Relaxed structures: TaB

The amount of Cl in TaB was varied, by putting it in place of one B atom in cells of 28, 16 and 8 atoms. In each cell the atoms and the lattice relaxed.

TaB (Cmcm), relaxed in mBEEF (VASP):
{"group": "Cmcm", "cell": {"a": 3.264, "b": 8.603, "c": 3.126}, "sites": [["B", "4c", 0, 0.4405, 0.75], ["Ta", "4c", 0, 0.146, 0.75]]}

Cl substituting for B in TaB (Cmcm), 7.14% Cl, relaxed in r2SCAN (VASP):
28
Lattice="-6.5898 0 3.1849 -4.941 4.4502 -3.1821 -4.941 -4.4502 -3.1821" pbc="T T T"
B -11.53 0.576 -3.976
Ta -9.946 -1.261 -3.928
Ta -6.535 -1.288 -3.921
B -8.245 0.737 -3.887
Ta -8.226 -3.138 -2.401
Ta -4.936 -3.098 -2.385
Cl -14.825 -1.172 -2.384
B -4.949 -0.561 -2.365
B -11.561 -0.478 -2.372
B -8.237 -0.483 -2.395
Ta -9.892 1.312 -2.369
Ta -6.591 1.307 -2.369
Ta -13.183 1.352 -2.385
B -6.558 3.972 -2.398
B -9.874 -3.713 -0.883
Ta -9.89 -1.276 -0.823
Ta -6.589 -1.279 -0.794
Ta -3.287 -1.276 -0.765
B -11.551 0.531 -0.793
B -8.231 0.512 -0.8
B -4.946 0.512 -0.788
B -1.626 0.531 -0.796
Ta -11.583 3.162 -0.849
Ta -8.172 3.189 -0.842
B -8.228 -0.561 0.777
B -4.941 -0.483 0.806
Ta -9.884 1.067 0.798
Ta -6.587 1.307 0.781

Cl substituting for B in TaB (Cmcm), 7.14% Cl, relaxed in PBEsol (Quantum ESPRESSO):
28
Lattice="-6.5514 0 3.1677 -4.9127 4.4201 -3.1659 -4.9127 -4.4201 -3.1659" pbc="T T T"
B -11.463 0.57 -3.957
Ta -9.879 -1.259 -3.911
Ta -6.507 -1.281 -3.907
B -8.196 0.726 -3.87
Ta -8.179 -3.117 -2.388
Ta -4.906 -3.08 -2.373
Cl -14.739 -1.127 -2.373
B -4.921 -0.558 -2.356
B -11.489 -0.481 -2.363
B -8.188 -0.484 -2.381
Ta -13.108 1.34 -2.374
Ta -9.835 1.303 -2.359
Ta -6.552 1.298 -2.358
B -6.525 3.939 -2.384
B -9.818 -3.694 -0.877
Ta -9.833 -1.27 -0.818
Ta -6.551 -1.274 -0.791
Ta -3.269 -1.27 -0.763
B -11.485 0.529 -0.791
B -8.184 0.513 -0.796
B -4.918 0.513 -0.785
B -1.617 0.529 -0.791
Ta -11.507 3.139 -0.84
Ta -8.136 3.161 -0.836
B -8.181 -0.558 0.774
B -4.914 -0.484 0.8
Ta -9.826 1.079 0.793
Ta -6.55 1.298 0.777

Cl substituting for B in TaB (Cmcm), 7.14% Cl, relaxed in mBEEF (VASP):
28
Lattice="-6.5542 0 3.1493 -4.9143 4.4051 -3.1464 -4.9143 -4.4051 -3.1464" pbc="T T T"
Ta -9.89 -1.255 -3.885
Ta -6.502 -1.281 -3.879
B -11.468 0.567 -3.932
B -8.201 0.731 -3.844
Ta -8.183 -3.101 -2.375
Ta -4.905 -3.063 -2.358
Cl -14.745 -1.147 -2.357
B -8.191 -0.475 -2.366
Ta -13.115 1.342 -2.359
B -6.526 3.935 -2.369
B -4.925 -0.554 -2.341
B -11.495 -0.47 -2.348
Ta -9.838 1.305 -2.342
Ta -6.556 1.299 -2.344
B -9.82 -3.674 -0.873
Ta -9.837 -1.267 -0.813
Ta -6.553 -1.272 -0.785
Ta -3.27 -1.267 -0.757
B -11.49 0.52 -0.785
B -8.185 0.502 -0.791
B -4.921 0.502 -0.78
B -1.616 0.52 -0.786
Ta -11.519 3.124 -0.838
Ta -8.131 3.15 -0.832
B -8.182 -0.554 0.77
B -4.916 -0.475 0.796
Ta -9.83 1.059 0.789
Ta -6.551 1.299 0.773

Cl substituting for B in TaB (Cmcm), 12.5% Cl, relaxed in r2SCAN (VASP):
16
Lattice="1.6572 4.5206 -3.1939 1.6572 -4.5206 -3.1939 -6.6514 0 -0.0117" pbc="T T T"
B 1.653 -0.448 -5.591
Ta -3.436 -1.293 -3.976
Ta 0.078 -1.263 -3.954
B 1.645 0.565 -4.007
Ta -1.566 3.228 -4.025
Ta 1.571 3.258 -4.035
B -1.649 0.758 -3.946
B -1.644 -0.531 -2.465
Ta -5.004 -3.13 -2.413
Ta -1.656 -3.13 -2.394
Ta -3.33 1.087 -2.403
Ta -0.004 1.32 -2.398
Cl -3.33 3.307 -2.403
B -5.016 -0.531 -2.341
B -5.011 0.758 -0.861
B -1.653 0.565 -0.788

Cl substituting for B in TaB (Cmcm), 12.5% Cl, relaxed in PBEsol (Quantum ESPRESSO):
16
Lattice="1.6467 4.4882 -3.1734 1.6467 -4.4882 -3.1734 -6.6051 0 -0.0095" pbc="T T T"
B 1.643 -0.454 -5.555
B 1.635 0.559 -3.981
Ta -1.571 3.201 -3.997
Ta 1.574 3.225 -4.006
Ta -3.394 -1.288 -3.95
Ta 0.066 -1.263 -3.931
B -1.637 0.743 -3.921
Ta -4.967 -3.114 -2.394
Ta -1.645 -3.114 -2.379
B -1.633 -0.524 -2.438
Ta -3.306 1.103 -2.387
Ta -0.003 1.313 -2.382
Cl -3.306 3.323 -2.387
B -4.979 -0.524 -2.335
B -4.975 0.743 -0.852
B -1.642 0.559 -0.783

Cl substituting for B in TaB (Cmcm), 12.5% Cl, relaxed in mBEEF (VASP):
16
Lattice="1.6469 4.4765 -3.1568 1.6469 -4.4765 -3.1568 -6.6118 0 -0.0125" pbc="T T T"
B 1.642 -0.441 -5.527
B 1.633 0.557 -3.963
Ta -1.558 3.19 -3.979
Ta 1.563 3.219 -3.988
Ta -3.416 -1.287 -3.93
Ta 0.075 -1.257 -3.909
B -1.638 0.749 -3.902
Ta -4.972 -3.095 -2.385
Ta -1.649 -3.095 -2.367
B -1.633 -0.522 -2.433
Ta -3.31 1.078 -2.376
Ta -0.005 1.313 -2.37
Cl -3.31 3.285 -2.376
B -4.987 -0.522 -2.319
B -4.983 0.749 -0.85
B -1.642 0.557 -0.777

Cl substituting for B in TaB (Cmcm), 25% Cl, relaxed in r2SCAN (VASP):
8
Lattice="3.32 0.007 3.3235 -3.32 -0.007 3.3235 1.6512 -4.65 0" pbc="T T T"
Ta 1.645 -3.501 0.831
B -0.058 -3.876 2.409
Ta 0.004 -1.236 2.383
B 3.262 -3.869 2.576
Ta 1.647 -3.14 4.154
Cl -1.442 -1.289 4.154
B 1.542 -0.453 4.154
Ta 0.004 -1.236 5.926

Cl substituting for B in TaB (Cmcm), 25% Cl, relaxed in PBEsol (Quantum ESPRESSO) (doubtful: it relaxed to a cell whose proportions differ from the given one's by over 8%):
8
Lattice="3.2571 -0.0034 3.4931 -3.2571 0.0034 3.4931 1.6338 -4.2802 0" pbc="T T T"
Ta 1.709 -3.147 0.873
B -0.046 -3.642 2.335
Ta -0.015 -1.213 2.506
B 3.211 -3.645 2.905
Ta 1.548 -3.008 4.366
Cl -1.417 -0.722 4.366
B 1.56 -0.531 4.366
Ta -0.015 -1.213 6.226

Cl substituting for B in TaB (Cmcm), 25% Cl, relaxed in mBEEF (VASP):
8
Lattice="3.2987 0.0003 3.2848 -3.2987 -0.0003 3.2848 1.6499 -4.6116 0" pbc="T T T"
Ta 1.643 -3.47 0.821
Ta 0.008 -1.233 2.341
B -0.057 -3.846 2.378
B 3.242 -3.845 2.549
Ta 1.635 -3.108 4.106
Cl -1.41 -1.269 4.106
B 1.53 -0.443 4.106
Ta 0.008 -1.233 5.871
